Computed properties of Ca2Au2Cu (Immm)

The starting structure is a calculated one from the Alexandria database (agm002369045).

VASP relaxed the cell in r2SCAN, with PBE PAW potentials (Ca_sv, Cu, Au), a 500 eV cutoff, Gaussian smearing of 0.1 eV. A copy was also relaxed with PBEsol (VASP) and the machine-learned potential MACE-MPA-0.

Computing times, on virtual CPUs of a shared AMD EPYC server
Method | k-points | One run
r2SCAN (VASP) | 10×10×10 | not given
r2SCAN (GPAW) | 10×10×10 | 4.6 min on 8 CPUs
PBEsol (VASP) | 10×10×10 | not given
TM (VASP) | 10×10×10 | not given
HSE06 (VASP) | 10×10×10 | not given
MACE-MPA-0 | n/a | under 1 s on 1 CPU
One run is the wall time to compute the 5-atom cell from scratch, at fixed geometry with those k-points, plus any analysis of its bands, orbitals and charges, which differs between methods. HSE06 (VASP) takes its exact exchange from every second k-point along each axis.

The density of states is a broadened average over interpolated bands, and can be 20% or more from the value at the Fermi level itself.

data_Ca2Au2Cu
_symmetry_space_group_name_H-M 'Immm'
_symmetry_Int_Tables_number 71
_cell_length_a 4.107
_cell_length_b 6.271
_cell_length_c 8.635
_cell_angle_alpha 90
_cell_angle_beta 90
_cell_angle_gamma 90
loop_
_atom_site_label
_atom_site_fract_x
_atom_site_fract_y
_atom_site_fract_z
Ca1 0 0 0.2943
Cu1 0.5 0 0
Au1 0 0.2664 0

At 0 K, local-orbital AM05 in the program SIESTA finds no imaginary vibration at the zone centre.

Property | r2SCAN | PBEsol | MACE-MPA-0
Formation energy (eV/atom) | −0.605 | −0.551 | −0.587
Volume per atom (Å³) | 22.24 | 21.63 | 22.90
Bulk modulus (GPa) | n/a | n/a | 54
Density of states at E_F (states/eV per atom) | 0.38 | 0.41 | n/a
Highest phonon at Γ (cm⁻¹) | n/a | n/a | 181

It has no band gap in r2SCAN. It has none in HSE06 either.